Relaxed structures: SnSi4C5

One point defect at a time was put into SnSi4C5: C vacancy (site 3 of 5); F interstitial; Cu interstitial. The perfect cell has 30 atoms. Its lattice was held, and the atoms relaxed.

A neutral C vacancy (site 3 of 5) in SnSi4C5 (Cm), 30-atom cell, spin-polarized, relaxed in PBEsol:
29
Lattice="5.2607 4.7505 -0.0009 -5.2607 4.7505 0.0009 -3.8271 0 6.7758" pbc="T T T"
Sn 1.898 3.176 0.301
Sn -3.351 4.751 0.345
Sn 1.898 6.325 0.301
C -2.786 3.158 1.603
C 2.5 4.751 1.568
C -2.786 6.344 1.603
Si -6.18 4.751 1.713
Si -0.949 3.114 1.776
Si -0.949 6.387 1.776
C -0.41 1.555 2.693
C -0.41 7.946 2.693
Si 1.507 4.751 3.137
Si -3.817 3.166 3.15
Si -3.817 6.335 3.15
C -3.313 1.598 4.131
C -3.366 4.751 4.128
C -3.313 7.903 4.131
Si -1.455 4.751 4.201
Si -1.412 1.578 4.309
Si -1.412 7.923 4.309
C -0.889 3.187 5.168
C -6.178 4.751 5.228
C -0.889 6.315 5.168
Si -4.355 1.575 5.72
Si -4.378 4.751 5.739
Si -4.355 7.926 5.72
C 1.229 4.751 6.739
C -4.063 3.179 6.769
C -4.063 6.322 6.769

A neutral F interstitial in SnSi4C5 (Cm), 30-atom cell, relaxed in PBEsol:
31
Lattice="5.2607 4.7505 -0.0009 -5.2607 4.7505 0.0009 -3.8271 0 6.7758" pbc="T T T"
C -0.249 3.167 0.001
C 4.984 4.809 0.044
C -0.277 6.276 0.045
Sn 1.862 3.167 0.359
Sn -3.357 4.838 0.414
Sn 1.904 6.247 0.413
C -2.784 3.167 1.68
C 2.479 4.694 1.703
C -2.781 6.391 1.704
Si -0.943 3.167 1.77
Si -6.192 4.745 1.793
Si -0.932 6.339 1.793
C -0.445 1.584 2.719
C -0.445 4.75 2.719
C -0.416 7.918 2.745
Si -3.829 3.167 3.208
Si 1.389 4.751 3.194
Si -3.872 6.333 3.194
C -3.438 7.918 4.062
C -3.349 1.577 4.168
C -3.349 4.757 4.168
Si -1.438 1.594 4.346
Si -1.438 4.74 4.346
Si -1.478 7.918 4.359
C -6.17 4.799 5.235
C -0.909 6.285 5.234
C -0.933 3.167 5.268
Si -4.395 1.579 5.768
Si -4.395 4.755 5.768
Si -4.363 7.918 5.778
F -2.48 7.918 6.089

A neutral Cu interstitial in SnSi4C5 (Cm), 30-atom cell, relaxed in PBEsol:
31
Lattice="5.2607 4.7505 -0.0009 -5.2607 4.7505 0.0009 -3.8271 0 6.7758" pbc="T T T"
C 4.942 4.699 0.016
Sn 1.842 3.113 0.333
Sn 1.842 6.285 0.333
Sn -3.307 4.699 0.546
C 2.433 4.699 1.582
C -2.805 3.052 1.658
Si -0.961 3.101 1.749
C -2.805 6.347 1.658
Si -0.961 6.298 1.749
Si -0.977 9.45 1.756
C -0.438 1.531 2.675
C -0.492 4.699 2.682
C -0.438 7.868 2.675
Si 1.347 4.699 3.052
Si -3.861 3.126 3.169
Si -3.861 6.273 3.169
C -3.403 1.559 4.093
C -3.377 4.699 4.135
C -3.403 7.84 4.093
Si -1.418 1.581 4.271
Si -1.478 4.699 4.315
Si -1.418 7.818 4.271
C -0.974 3.122 5.224
C -6.162 4.699 5.203
C -0.974 6.277 5.224
Cu -2.908 9.45 5.207
Si -4.39 4.699 5.746
Si -4.471 1.595 5.769
Si -4.471 7.804 5.769
C -4.099 3.131 6.769
C -4.099 6.268 6.769
